Relaxed structures: LaRuCoB2

One point defect at a time was put into LaRuCoB2: B vacancy; Co-on-Ru antisite; La interstitial. The perfect cell has 25 atoms. Its lattice was held, and the atoms relaxed.

A neutral B vacancy in LaRuCoB2 (I-4m2), 25-atom cell, relaxed in r2SCAN:
24
Lattice="1.8954 5.6863 -5.073 -5.6863 1.8954 -5.073 1.8954 5.6863 5.073" pbc="T T T"
Co -1.797 7.567 -7.71
Ru -3.787 5.88 -7.515
La -1.887 5.704 -5.079
La -1.88 9.539 -5.031
B -3.794 3.755 -3.315
B 0.004 3.826 -3.315
B 0.002 7.566 -3.332
B -0.002 11.388 -3.332
Co -0.099 5.701 -2.637
Ru -1.895 3.791 -2.517
Co -3.803 5.649 -2.535
Ru -1.913 7.614 -2.525
Co 0 9.477 -2.546
Ru 1.892 7.388 -2.442
B -1.874 1.89 -1.753
B -1.916 5.691 -1.753
B 1.891 9.378 -1.822
B -1.891 9.576 -1.822
La -0.015 3.729 0.041
La -0.009 7.564 -0.006
B 1.895 5.686 1.789
Ru 0.018 5.654 2.548
Co 1.908 7.62 2.538
La 1.895 5.686 5.064

A neutral B vacancy in LaRuCoB2 (I-4m2), 25-atom cell, relaxed in PBEsol:
24
Lattice="1.8823 5.647 -4.993 -5.647 1.8823 -4.993 1.8823 5.647 4.993" pbc="T T T"
Co -1.788 7.516 -7.59
Ru -3.76 5.856 -7.397
La -1.872 5.664 -4.993
La -1.864 9.47 -4.949
B -3.77 3.734 -3.297
B 0.006 3.796 -3.297
B 0.007 7.517 -3.324
B -0.007 11.306 -3.324
Co -0.094 5.66 -2.597
Ru -1.882 3.765 -2.476
Co -3.779 5.61 -2.491
Ru -1.892 7.56 -2.481
Co 0 9.412 -2.508
Ru 1.878 7.32 -2.404
B 1.875 9.307 -1.764
B -1.875 9.516 -1.764
B -1.863 1.879 -1.68
B -1.902 5.65 -1.68
La -0.018 3.707 0.044
La -0.01 7.513 0
B 1.882 5.647 1.752
Ru 0.01 5.616 2.512
Co 1.896 7.567 2.502
La 1.882 5.647 4.972

A neutral Co-on-Ru antisite in LaRuCoB2 (I-4m2), 25-atom cell, relaxed in r2SCAN:
{"group": "I-4", "cell": {"a": 8.477, "c": 10.146}, "sites": [["B", "4f", 0, 0.5, 0.578], ["B", "8g", 0.0971, 0.8047, 0.4267], ["B", "8g", 0.1006, 0.8002, 0.077], ["Co", "2a", 0, 0, 0], ["Co", "2b", 0, 0, 0.5], ["Co", "8g", 0.0991, 0.2944, 0.4999], ["La", "2c", 0, 0.5, 0.25], ["La", "8g", 0.0974, 0.8023, 0.7475], ["Ru", "8g", 0.0996, 0.3013, 0.0001]]}

A neutral Co-on-Ru antisite in LaRuCoB2 (I-4m2), 25-atom cell, relaxed in PBEsol:
{"group": "I-4", "cell": {"a": 8.418, "c": 9.986}, "sites": [["B", "4f", 0, 0.5, 0.5815], ["B", "8g", 0.097, 0.8048, 0.4237], ["B", "8g", 0.1007, 0.8001, 0.0803], ["Co", "2a", 0, 0, 0], ["Co", "2b", 0, 0, 0.5], ["Co", "8g", 0.0991, 0.2948, 0.5], ["La", "2c", 0, 0.5, 0.25], ["La", "8g", 0.0976, 0.8023, 0.7477], ["Ru", "8g", 0.0997, 0.3013, 0.0003]]}

A neutral La interstitial in LaRuCoB2 (I-4m2), 25-atom cell, relaxed in r2SCAN:
26
Lattice="1.8954 5.6863 -5.073 -5.6863 1.8954 -5.073 1.8954 5.6863 5.073" pbc="T T T"
Co -1.88 7.53 -7.673
Ru -3.8 5.575 -7.616
B -3.79 7.538 -7.458
La -1.686 5.489 -5.082
La -1.736 9.635 -5.101
La -1.896 13.224 -5.051
La -3.797 7.535 -5.007
B -0.005 3.721 -3.384
B -3.785 3.775 -3.382
B 0.032 7.571 -3.441
B -0.032 11.296 -3.441
Ru -1.895 3.748 -2.551
Co -0.014 5.651 -2.599
B -3.79 7.539 -2.58
Co 0 9.434 -2.551
Co -3.797 5.623 -2.481
Ru -1.821 7.53 -2.539
Ru 1.905 7.607 -2.541
B -1.93 1.864 -1.706
B -1.859 5.63 -1.705
B -1.858 9.412 -1.647
B 1.857 9.457 -1.646
La -0.161 3.541 -0.028
La -0.208 7.7 -0.009
Ru -0.074 5.651 2.533
Co 1.902 7.558 2.591

A neutral La interstitial in LaRuCoB2 (I-4m2), 25-atom cell, relaxed in PBEsol:
26
Lattice="1.8823 5.647 -4.993 -5.647 1.8823 -4.993 1.8823 5.647 4.993" pbc="T T T"
Ru -3.773 5.527 -7.493
Co -1.86 7.479 -7.548
B -3.763 7.486 -7.355
La -1.678 5.451 -5.003
La -1.723 9.564 -5.02
La -1.883 13.133 -4.971
La -3.771 7.485 -4.929
B -3.761 3.746 -3.373
B -0.004 3.699 -3.374
B 0.035 7.514 -3.433
B -0.035 11.222 -3.435
Co -0.022 5.611 -2.553
Ru -1.882 3.722 -2.51
B -3.764 7.486 -2.524
Ru -1.801 7.479 -2.503
Ru 1.891 7.563 -2.498
Co 0 9.369 -2.51
Co -3.77 5.577 -2.446
B -1.911 1.849 -1.636
B -1.852 5.594 -1.633
B -1.851 9.342 -1.575
B 1.851 9.396 -1.573
La -0.16 3.52 -0.027
La -0.204 7.645 -0.009
Ru -0.081 5.61 2.489
Co 1.888 7.513 2.545
